LiAlNF (R3m)

This crystal was modelled from CuInNF (R3m; itself made from CdO by substitution) by replacing Cu by Li, then replacing In by Al.

PBE+D3(BJ): plane-wave DFT (VASP), gave the structure
SevenNet-0+D3(BJ): machine-learned potential, relaxed for itself
SCAN: meta-GGA DFT (VASP), at the PBE+D3(BJ) geometry

Computing times, on virtual CPUs of a shared server
Method | k-points | One run
PBE+D3(BJ) (VASP) | 9×9×9 | 45 s on 1 CPU
SCAN (VASP) | 9×9×9 | 2.3 min on 1 CPU
SevenNet-0+D3(BJ) | n/a | 1 s on 1 CPU
One run is the wall time to compute the 4-atom cell from scratch, at fixed geometry with those k-points, plus any analysis of its bands, orbitals and charges, which differs between methods.

A machine-learned potential finds that this structure, once disturbed, distorts and gains at least 174 meV per atom.

Band gap (eV): PBE+D3(BJ) gives 3.48, SCAN gives 4.08
Formation energy (eV/atom): PBE+D3(BJ) gives −1.917, SevenNet-0+D3(BJ) gives −1.923
Volume per atom (Å³): PBE+D3(BJ) gives 9.53, SevenNet-0+D3(BJ) gives 9.54
Harmonic-mean electron mass (m_e): SCAN gives 0.559
Highest TO phonon at Γ (cm⁻¹): PBE+D3(BJ) gives 766, SevenNet-0+D3(BJ) gives 737

In PBE+D3(BJ) the gap is direct; the valence edge is mainly N p.

At 0 K, PBE+D3(BJ) finds no imaginary vibration at the zone centre, though SevenNet-0+D3(BJ) finds it unstable, with imaginary vibration at the zone centre (down to 45i cm⁻¹).

The crystal is trigonal (R3m). Its primitive cell in extended XYZ format, in Å:
4
Lattice="-1.4975 2.5937 0 1.4975 2.5937 0 1.4975 -0.8646 -4.9083" pbc="T T T"
N 1.497 2.594 -3.945
F 0 1.729 -1.33
Li 1.497 0.865 -2.455
Al 0 1.729 -4.541

Li has 3 F at 2.06 and 3 N at 2.28 Å; Al has 3 F at 2.42 and 3 N at 1.83 Å.